Magnetic moments of TmMn4Cu3O12 (Im-3)

The starting structure is Materials Project mp-557341.

VASP relaxed the atoms and the lattice in PBE+U, with PBE PAW potentials (O, Mn_pv, Cu, Tm_3), a 520 eV cutoff, Gaussian smearing of 0.05 eV, U = 3.9 eV on Mn d and 4×4×4 k-points along the computed cell's own vectors. r2SCAN was run once at that geometry, with no U, from the same starting spins. The spins are collinear and spin–orbit coupling is left out, so no moment has an orbital part. An atom's moment is the part within a sphere round it, so the atoms' moments needn't add up to the cell's. In a test, such moments on V to Ni lay typically 0.2 to 0.4 μB from measured ordered moments. In a test, a search of spin orders like the one below ended with antiparallel spins for three in four known antiferromagnets, and with parallel ones for seven in eight ferromagnets.

Computing times, on virtual CPUs of a shared server
Method | k-points | Work | Runs | Total CPU time
PBE+U (VASP) | 4×4×4 | 1 cell of 20 atoms, relaxed | 5 | 93 min
r2SCAN (VASP) | 4×4×4 | 1 cell of 20 atoms, fixed geometry | 1 | 12 min
A total includes any relaxation, mostly from another method's geometry, and further runs for band edges, spin states, other properties or references, whose cells and meshes can differ.

The 4f electrons of Tm are frozen in the core, as in Tm³⁺, so no computed moment includes theirs. By Hund's rules the free ion has 7 μB, from spin and orbit together, and a crystal's field can lower that. In a metal, r2SCAN tends to overstate moments. The PBE+U formation energy is against the pure elements, each relaxed by the same method but with no U on Mn. It includes the fitted corrections of Wang et al. (2021) that the Materials Project uses: −0.687 eV for each O and −1.668 eV for each Mn. In a test on known compounds, such values lay typically 0.05 eV per atom from measured enthalpies, and over 0.18 in one case of ten. It doesn't show whether the crystal is stable against other compounds.

Net spin moment of the 20-atom cell, without the 4f electrons of Tm: PBE+U gives 15.95 μB, r2SCAN gives 16.00 μB
Formation energy: PBE+U gives −1.841 eV/atom
Volume: PBE+U gives 10.13 Å³ per atom

In PBE+U the state given has parallel spins, and no gap or one of under 0.1 eV. Its spins started with sizes of 5 μB on Mn and 1 μB on Cu. The crystal was first relaxed from a start with parallel spins, and two other patterns of signs were then tried at that geometry. The first state is the one given. The nearest other had antiparallel spins that don't cancel, with a net moment of 5.20 μB for this cell, and lay 84 meV per atom of Mn above it. An order that wasn't tried may lie lower. The relaxation kept the symmetry of the atoms and their starting spins. Any distortions of under 0.02 Å were then averaged out.

The crystal is cubic, Im-3 (No. 204), with a = 7.400 Å. These and the sites are of the conventional cell, and the computed one has 20 atoms.

Element | Site | Position | Spin moment in PBE+U, without the 4f electrons of Tm (μB) | Spin moment in r2SCAN, without the 4f electrons of Tm (μB)
O | 24g | 0, 0.3009, 0.1691 | −0.02 | 0.05
Mn | 8c | 1/4, 1/4, 1/4 | 3.72 | 3.33
Cu | 6b | 0, 0, 1/2 | 0.33 | 0.57
Tm | 2a | 0, 0, 0 | 0.01 | 0.00